Monoclinic Co2OF2 from first principles

Co2OF2 was modelled from Sn2OF2 (C2/m) by replacing Sn by Co.

VASP relaxed the cell in rev-vdW-DF2, with PBE PAW potentials (O, F, Co), a 520 eV cutoff, Gaussian smearing of 0.1 eV. That geometry also served for r2SCAN (GPAW).

Computing times, on virtual CPUs of a shared server
Method | k-points | One run
rev-vdW-DF2 (VASP) | 5×5×6 | not given
r2SCAN (GPAW) | 5×5×6 | 15 min on 8 CPUs
One run is the wall time to compute the 10-atom cell from scratch, at fixed geometry with those k-points, plus any analysis of its bands, orbitals and charges, which differs between methods.

An atom moved by 0.9 Å as the cell relaxed, so its bonds may not be those that it was built with. The cell's proportions changed by 59% as it relaxed. A machine-learned potential finds that this structure, once disturbed, distorts and gains at least 136 meV per atom. The spins were started parallel, and another order may lie lower.

data_Co2OF2
_symmetry_space_group_name_H-M 'C2/m'
_symmetry_Int_Tables_number 12
_cell_length_a 9.687
_cell_length_b 5.997
_cell_length_c 5.027
_cell_angle_alpha 90
_cell_angle_beta 102.64
_cell_angle_gamma 90
loop_
_atom_site_label
_atom_site_fract_x
_atom_site_fract_y
_atom_site_fract_z
O1 0.3728 0 0.6218
F1 0.3769 0.268 0.1409
Co1 0 0.3009 0.5
Co2 0.7204 0 0.1049

Method | Band gap (eV) | Formation energy (eV/atom) | Spin moment per atom (μB) | Volume per atom (Å³)
rev-vdW-DF2 | 0.04 | −1.106 | 1.20 | 14.25
r2SCAN | 0.42 | n/a | 1.20 | n/a

The rev-vdW-DF2 gap is so narrow that the bands may be crossed or inverted. Local-orbital LDA in the program CP2K has no result, as it didn't converge within the allowed steps.